Relaxed structures: SrAuBi

In SrAuBi, a fraction x of the Au atoms was replaced by Ag. Every composition used one cell of 12 atoms with 4 of these sites, and the atoms and the lattice relaxed.

SrAuBi (F-43m), relaxed in r2SCAN (our DFT code):
{"group": "F-43m", "cell": {"a": 7.135}, "sites": [["Au", "4d", 0.25, 0.25, 0.75], ["Bi", "4b", 0, 0, 0.5], ["Sr", "4a", 0, 0, 0]]}

SrAuBi (F-43m), relaxed in BLYP (VASP):
{"group": "F-43m", "cell": {"a": 7.37}, "sites": [["Au", "4d", 0.25, 0.25, 0.75], ["Bi", "4b", 0, 0, 0.5], ["Sr", "4a", 0, 0, 0]]}

SrAuBi (F-43m), relaxed in TM (VASP):
{"group": "F-43m", "cell": {"a": 7.079}, "sites": [["Au", "4d", 0.25, 0.25, 0.75], ["Bi", "4b", 0, 0, 0.5], ["Sr", "4a", 0, 0, 0]]}

SrAuBi (F-43m), relaxed in r2SCAN+rVV10 (our DFT code):
{"group": "F-43m", "cell": {"a": 7.089}, "sites": [["Au", "4d", 0.25, 0.25, 0.75], ["Bi", "4b", 0, 0, 0.5], ["Sr", "4a", 0, 0, 0]]}

SrAuBi (F-43m), relaxed in HSE06 (our DFT code):
{"group": "F-43m", "cell": {"a": 7.131}, "sites": [["Au", "4d", 0.25, 0.25, 0.75], ["Bi", "4b", 0, 0, 0.5], ["Sr", "4a", 0, 0, 0]]}

SrAuBi (F-43m), relaxed in AM05 (SIESTA):
{"group": "F-43m", "cell": {"a": 7.1}, "sites": [["Au", "4d", 0.25, 0.25, 0.75], ["Bi", "4b", 0, 0, 0.5], ["Sr", "4a", 0, 0, 0]]}

Sr4AgAu3Bi4 (P-43m), relaxed in PBEsol (our DFT code):
{"group": "P-43m", "cell": {"a": 7.059}, "sites": [["Ag", "1b", 0.5, 0.5, 0.5], ["Au", "3d", 0, 0, 0.5], ["Bi", "4e", 0.2507, 0.2507, 0.2507], ["Sr", "4e", 0.2479, 0.2479, 0.7521]]}

Sr4AgAu3Bi4 (P-43m), relaxed in BLYP (VASP):
{"group": "P-43m", "cell": {"a": 7.375}, "sites": [["Ag", "1b", 0.5, 0.5, 0.5], ["Au", "3d", 0, 0, 0.5], ["Bi", "4e", 0.2521, 0.2521, 0.2521], ["Sr", "4e", 0.2461, 0.2461, 0.7539]]}

Sr4AgAu3Bi4 (P-43m), relaxed in r2SCAN+rVV10 (our DFT code):
{"group": "P-43m", "cell": {"a": 7.095}, "sites": [["Ag", "1b", 0.5, 0.5, 0.5], ["Au", "3d", 0, 0, 0.5], ["Bi", "4e", 0.2507, 0.2507, 0.2507], ["Sr", "4e", 0.2477, 0.2477, 0.7523]]}

Sr4AgAu3Bi4 (P-43m), relaxed in HSE06 (our DFT code):
{"group": "P-43m", "cell": {"a": 7.141}, "sites": [["Ag", "1b", 0.5, 0.5, 0.5], ["Au", "3d", 0, 0, 0.5], ["Bi", "4e", 0.2501, 0.2501, 0.2501], ["Sr", "4e", 0.2476, 0.2476, 0.7524]]}

Sr4AgAu3Bi4 (P-43m), relaxed in AM05 (SIESTA):
{"group": "P-43m", "cell": {"a": 7.105}, "sites": [["Ag", "1b", 0.5, 0.5, 0.5], ["Au", "3d", 0, 0, 0.5], ["Bi", "4e", 0.2505, 0.2505, 0.2505], ["Sr", "4e", 0.2481, 0.2481, 0.7519]]}

Sr2AgAuBi2 (P-4m2), relaxed in PBEsol (our DFT code):
{"group": "P-4m2", "cell": {"a": 4.992, "c": 7.066}, "sites": [["Ag", "1d", 0, 0, 0.5], ["Au", "1b", 0.5, 0.5, 0], ["Bi", "2g", 0, 0.5, 0.748], ["Sr", "2g", 0, 0.5, 0.2456]]}

Sr2AgAuBi2 (P-4m2), relaxed in BLYP (VASP):
{"group": "P-4m2", "cell": {"a": 5.214, "c": 7.384}, "sites": [["Ag", "1d", 0, 0, 0.5], ["Au", "1b", 0.5, 0.5, 0], ["Bi", "2g", 0, 0.5, 0.7456], ["Sr", "2g", 0, 0.5, 0.2422]]}

Sr2AgAuBi2 (P-4m2), relaxed in TM (VASP):
{"group": "P-4m2", "cell": {"a": 5.009, "c": 7.091}, "sites": [["Ag", "1d", 0, 0, 0.5], ["Au", "1b", 0.5, 0.5, 0], ["Bi", "2g", 0, 0.5, 0.7485], ["Sr", "2g", 0, 0.5, 0.2461]]}

Sr2AgAuBi2 (P-4m2), relaxed in r2SCAN+rVV10 (our DFT code):
{"group": "P-4m2", "cell": {"a": 5.02, "c": 7.105}, "sites": [["Ag", "1d", 0, 0, 0.5], ["Au", "1b", 0.5, 0.5, 0], ["Bi", "2g", 0, 0.5, 0.7482], ["Sr", "2g", 0, 0.5, 0.2451]]}

Sr2AgAuBi2 (P-4m2), relaxed in HSE06 (our DFT code):
{"group": "P-4m2", "cell": {"a": 5.055, "c": 7.157}, "sites": [["Ag", "1d", 0, 0, 0.5], ["Au", "1b", 0.5, 0.5, 0], ["Bi", "2g", 0, 0.5, 0.7495], ["Sr", "2g", 0, 0.5, 0.245]]}

Sr2AgAuBi2 (P-4m2), relaxed in AM05 (SIESTA):
{"group": "P-4m2", "cell": {"a": 5.026, "c": 7.11}, "sites": [["Ag", "1d", 0, 0, 0.5], ["Au", "1b", 0.5, 0.5, 0], ["Bi", "2g", 0, 0.5, 0.7488], ["Sr", "2g", 0, 0.5, 0.2461]]}

Sr4Ag3AuBi4 (P-43m), relaxed in PBEsol (our DFT code):
{"group": "P-43m", "cell": {"a": 7.066}, "sites": [["Ag", "3d", 0, 0, 0.5], ["Au", "1b", 0.5, 0.5, 0.5], ["Bi", "4e", 0.2488, 0.2488, 0.2488], ["Sr", "4e", 0.2523, 0.2523, 0.7477]]}

Sr4Ag3AuBi4 (P-43m), relaxed in BLYP (VASP):
{"group": "P-43m", "cell": {"a": 7.38}, "sites": [["Ag", "3d", 0, 0, 0.5], ["Au", "1b", 0.5, 0.5, 0.5], ["Bi", "4e", 0.2475, 0.2475, 0.2475], ["Sr", "4e", 0.2539, 0.2539, 0.7461]]}

Sr4Ag3AuBi4 (P-43m), relaxed in r2SCAN+rVV10 (our DFT code):
{"group": "P-43m", "cell": {"a": 7.106}, "sites": [["Ag", "3d", 0, 0, 0.5], ["Au", "1b", 0.5, 0.5, 0.5], ["Bi", "4e", 0.2489, 0.2489, 0.2489], ["Sr", "4e", 0.2525, 0.2525, 0.7475]]}

Sr4Ag3AuBi4 (P-43m), relaxed in HSE06 (our DFT code):
{"group": "P-43m", "cell": {"a": 7.161}, "sites": [["Ag", "3d", 0, 0, 0.5], ["Au", "1b", 0.5, 0.5, 0.5], ["Bi", "4e", 0.2496, 0.2496, 0.2496], ["Sr", "4e", 0.2526, 0.2526, 0.7474]]}

Sr4Ag3AuBi4 (P-43m), relaxed in AM05 (SIESTA):
{"group": "P-43m", "cell": {"a": 7.111}, "sites": [["Ag", "3d", 0, 0, 0.5], ["Au", "1b", 0.5, 0.5, 0.5], ["Bi", "4e", 0.2493, 0.2493, 0.2493], ["Sr", "4e", 0.252, 0.252, 0.748]]}

SrAgBi (F-43m), relaxed in r2SCAN (our DFT code):
{"group": "F-43m", "cell": {"a": 7.157}, "sites": [["Ag", "4d", 0.25, 0.25, 0.75], ["Bi", "4b", 0, 0, 0.5], ["Sr", "4a", 0, 0, 0]]}

SrAgBi (F-43m), relaxed in PBEsol (our DFT code):
{"group": "F-43m", "cell": {"a": 7.068}, "sites": [["Ag", "4d", 0.25, 0.25, 0.75], ["Bi", "4b", 0, 0, 0.5], ["Sr", "4a", 0, 0, 0]]}

SrAgBi (F-43m), relaxed in BLYP (VASP):
{"group": "F-43m", "cell": {"a": 7.381}, "sites": [["Ag", "4d", 0.25, 0.25, 0.75], ["Bi", "4b", 0, 0, 0.5], ["Sr", "4a", 0, 0, 0]]}

SrAgBi (F-43m), relaxed in TM (VASP):
{"group": "F-43m", "cell": {"a": 7.091}, "sites": [["Ag", "4d", 0.25, 0.25, 0.75], ["Bi", "4b", 0, 0, 0.5], ["Sr", "4a", 0, 0, 0]]}

SrAgBi (F-43m), relaxed in HSE06 (our DFT code):
{"group": "F-43m", "cell": {"a": 7.169}, "sites": [["Ag", "4d", 0.25, 0.25, 0.75], ["Bi", "4b", 0, 0, 0.5], ["Sr", "4a", 0, 0, 0]]}

SrAgBi (F-43m), relaxed in AM05 (SIESTA):
{"group": "F-43m", "cell": {"a": 7.114}, "sites": [["Ag", "4d", 0.25, 0.25, 0.75], ["Bi", "4b", 0, 0, 0.5], ["Sr", "4a", 0, 0, 0]]}
